Relaxed structures: NiFe

In NiFe, one Ni atom in 18 was replaced by Mn, Cu or Pt. All runs used one cell of 36 atoms, in which the atoms and the lattice relaxed.

NiFe (P63/mmc), spin-polarized, relaxed in PBEsol:
{"group": "P6_3/mmc", "cell": {"a": 2.477, "c": 8.099}, "sites": [["Fe", "2a", 0, 0, 0], ["Ni", "2c", "1/3", "2/3", 0.25]]}

NiFe (P63/mmc), spin-polarized, relaxed in r2SCAN:
{"group": "P6_3/mmc", "cell": {"a": 2.513, "c": 8.186}, "sites": [["Fe", "2a", 0, 0, 0], ["Ni", "2d", "1/3", "2/3", 0.75]]}

Mn substituting for Ni in NiFe (P63/mmc), 1 in 18, spin-polarized, relaxed in PBEsol:
{"group": "P-6m2", "cell": {"a": 7.416, "c": 8.127}, "sites": [["Fe", "6n", 0.2217, 0.4433, 0.2488], ["Fe", "6n", 0.2241, 0.112, 0.2534], ["Fe", "6n", 0.5557, 0.1115, 0.2502], ["Mn", "1a", 0, 0, 0], ["Ni", "1c", "1/3", "2/3", 0], ["Ni", "1e", "2/3", "1/3", 0], ["Ni", "3k", 0.1114, 0.2228, 0.5], ["Ni", "3k", 0.1119, 0.556, 0.5], ["Ni", "3k", 0.4446, 0.2223, 0.5], ["Ni", "6l", 0.3329, 0.0003, 0]]}

Mn substituting for Ni in NiFe (P63/mmc), 1 in 18, spin-polarized, relaxed in r2SCAN:
{"group": "P-6m2", "cell": {"a": 7.548, "c": 8.238}, "sites": [["Fe", "6n", 0.2218, 0.4436, 0.2474], ["Fe", "6n", 0.2269, 0.1135, 0.2579], ["Fe", "6n", 0.5556, 0.1112, 0.2498], ["Mn", "1a", 0, 0, 0], ["Ni", "1c", "1/3", "2/3", 0], ["Ni", "1e", "2/3", "1/3", 0], ["Ni", "3k", 0.1119, 0.5559, 0.5], ["Ni", "3k", 0.1127, 0.2253, 0.5], ["Ni", "3k", 0.4474, 0.2237, 0.5], ["Ni", "6l", 0.3342, 0.0019, 0]]}

Cu substituting for Ni in NiFe (P63/mmc), 1 in 18, spin-polarized, relaxed in PBEsol:
{"group": "P-6m2", "cell": {"a": 7.439, "c": 8.109}, "sites": [["Cu", "1a", 0, 0, 0], ["Fe", "6n", 0.2223, 0.4446, 0.2498], ["Fe", "6n", 0.2234, 0.1117, 0.2512], ["Fe", "6n", 0.5555, 0.111, 0.2501], ["Ni", "1c", "1/3", "2/3", 0], ["Ni", "1e", "2/3", "1/3", 0], ["Ni", "3k", 0.1111, 0.5555, 0.5], ["Ni", "3k", 0.1113, 0.2226, 0.5], ["Ni", "3k", 0.4449, 0.2225, 0.5], ["Ni", "6l", 0.3345, 0.0003, 0]]}

Cu substituting for Ni in NiFe (P63/mmc), 1 in 18, spin-polarized, relaxed in r2SCAN:
{"group": "P-6m2", "cell": {"a": 7.55, "c": 8.189}, "sites": [["Cu", "1a", 0, 0, 0], ["Fe", "6n", 0.2223, 0.4445, 0.2495], ["Fe", "6n", 0.2229, 0.1115, 0.2511], ["Fe", "6n", 0.5554, 0.1109, 0.2503], ["Ni", "1c", "1/3", "2/3", 0], ["Ni", "1e", "2/3", "1/3", 0], ["Ni", "3k", 0.1111, 0.5555, 0.5], ["Ni", "3k", 0.1114, 0.2227, 0.5], ["Ni", "3k", 0.4451, 0.2226, 0.5], ["Ni", "6l", 0.335, 0.001, 0]]}

Pt substituting for Ni in NiFe (P63/mmc), 1 in 18, spin-polarized, relaxed in PBEsol:
{"group": "P-6m2", "cell": {"a": 7.475, "c": 8.138}, "sites": [["Fe", "6n", 0.2224, 0.4448, 0.25], ["Fe", "6n", 0.2266, 0.1133, 0.2552], ["Fe", "6n", 0.5558, 0.1116, 0.2506], ["Ni", "1c", "1/3", "2/3", 0], ["Ni", "1e", "2/3", "1/3", 0], ["Ni", "3k", 0.1113, 0.5556, 0.5], ["Ni", "3k", 0.1115, 0.223, 0.5], ["Ni", "3k", 0.4457, 0.2228, 0.5], ["Ni", "6l", 0.3383, 0.0003, 0], ["Pt", "1a", 0, 0, 0]]}

Pt substituting for Ni in NiFe (P63/mmc), 1 in 18, spin-polarized, relaxed in r2SCAN:
{"group": "P-6m2", "cell": {"a": 7.577, "c": 8.228}, "sites": [["Fe", "6n", 0.2225, 0.445, 0.2499], ["Fe", "6n", 0.2276, 0.1138, 0.2558], ["Fe", "6n", 0.5558, 0.1117, 0.2501], ["Ni", "1c", "1/3", "2/3", 0], ["Ni", "1e", "2/3", "1/3", 0], ["Ni", "3k", 0.1111, 0.5556, 0.5], ["Ni", "3k", 0.1116, 0.2231, 0.5], ["Ni", "3k", 0.4461, 0.223, 0.5], ["Ni", "6l", 0.3386, 0.0001, 0], ["Pt", "1a", 0, 0, 0]]}
